Crystal record: WIrO4 (Cmmm)

The starting structure is that of IrO2 (P4_2/mnm), with half of the Ir replaced by W in one ordered arrangement.

VASP relaxed the cell in PBE, with PBE PAW potentials (O, W_sv, Ir), a 520 eV cutoff, Gaussian smearing of 0.1 eV. A copy was also relaxed with the machine-learned potential PET-MAD-S 1.6.

Computing times, on virtual CPUs of a shared server
Method | k-points | One run
PBE (VASP) | 8×8×13 | 2.6 min on 2 CPUs
PET-MAD-S 1.6 | n/a | under 1 s on 1 CPU
One run is the wall time to compute the 6-atom cell from scratch, at fixed geometry with those k-points, plus any analysis of its bands, orbitals and charges, which differs between methods.

The density of states is a broadened average over interpolated bands, and can be 20% or more from the value at the Fermi level itself.

Formation energy (eV/atom): PBE gives −1.360
Volume per atom (Å³): PBE gives 11.34, PET-MAD-S 1.6 gives 11.01
Bulk modulus (GPa): PET-MAD-S 1.6 gives 257
Density of states at E_F (states/eV per atom): PBE gives 0.28

It has no band gap in PBE, and the states at the Fermi level are mainly W d and Ir d.

At 0 K, PET-MAD-S 1.6 finds it unstable, with imaginary vibration in a supercell of 48 atoms (down to 231i cm⁻¹).

The crystal is orthorhombic, Cmmm (No. 65), with a = 6.603 Å, b = 6.759 Å, c = 3.048 Å. Its sites are O 4g (0.294, 0, 0), 4j (0, 0.198, 1/2); W 2a (0, 0, 0); Ir 2c (0, 1/2, 1/2).